Relaxed structures: NbAu4Ag

One point defect at a time was put into NbAu4Ag: Ag vacancy; Au vacancy (next to 8 Au and 4 Nb). The perfect cell has 24 atoms. Its lattice was held, and the atoms relaxed.

A neutral Ag vacancy in NbAu4Ag (P4/mmm), 24-atom cell, relaxed in r2SCAN:
{"group": "I4/mmm", "cell": {"a": 5.872, "c": 24.298}, "sites": [["Ag", "2a", 0, 0, 0], ["Ag", "4c", 0, 0.5, 0], ["Au", "4e", 0, 0, 0.1682], ["Au", "4e", 0, 0, 0.3321], ["Au", "8g", 0, 0.5, 0.1676], ["Au", "16m", 0.2458, 0.2458, 0.4191], ["Nb", "8f", 0.25, 0.25, 0.25]]}

A neutral Ag vacancy in NbAu4Ag (P4/mmm), 24-atom cell, relaxed in PBEsol:
{"group": "I4/mmm", "cell": {"a": 5.763, "c": 24.453}, "sites": [["Ag", "2a", 0, 0, 0], ["Ag", "4c", 0, 0.5, 0], ["Au", "4e", 0, 0, 0.1684], ["Au", "4e", 0, 0, 0.3322], ["Au", "8g", 0, 0.5, 0.1677], ["Au", "16m", 0.2469, 0.2469, 0.4189], ["Nb", "8f", 0.25, 0.25, 0.25]]}

A neutral Au vacancy (next to 8 Au and 4 Nb) in NbAu4Ag (P4/mmm), 24-atom cell, relaxed in r2SCAN:
{"group": "I4mm", "cell": {"a": 5.872, "c": 24.298}, "sites": [["Ag", "2a", 0, 0, 0.4994], ["Ag", "2a", 0, 0, 0.9982], ["Ag", "4b", 0, 0.5, 0.4988], ["Au", "2a", 0, 0, 0.1683], ["Au", "2a", 0, 0, 0.6706], ["Au", "2a", 0, 0, 0.8322], ["Au", "4b", 0, 0.5, 0.1698], ["Au", "4b", 0, 0.5, 0.3324], ["Au", "8c", 0.2447, 0.2447, 0.4151], ["Au", "8c", 0.2498, 0.2498, 0.5826], ["Nb", "8c", 0.2464, 0.2464, 0.2517]]}

A neutral Au vacancy (next to 8 Au and 4 Nb) in NbAu4Ag (P4/mmm), 24-atom cell, relaxed in PBEsol:
{"group": "I4mm", "cell": {"a": 5.763, "c": 24.453}, "sites": [["Ag", "2a", 0, 0, 0.4993], ["Ag", "2a", 0, 0, 0.9986], ["Ag", "4b", 0, 0.5, 0.4989], ["Au", "2a", 0, 0, 0.169], ["Au", "2a", 0, 0, 0.6697], ["Au", "2a", 0, 0, 0.8321], ["Au", "4b", 0, 0.5, 0.1697], ["Au", "4b", 0, 0.5, 0.3323], ["Au", "8c", 0.2461, 0.2461, 0.4153], ["Au", "8c", 0.2499, 0.2499, 0.0827], ["Nb", "8c", 0.2483, 0.2483, 0.2515]]}
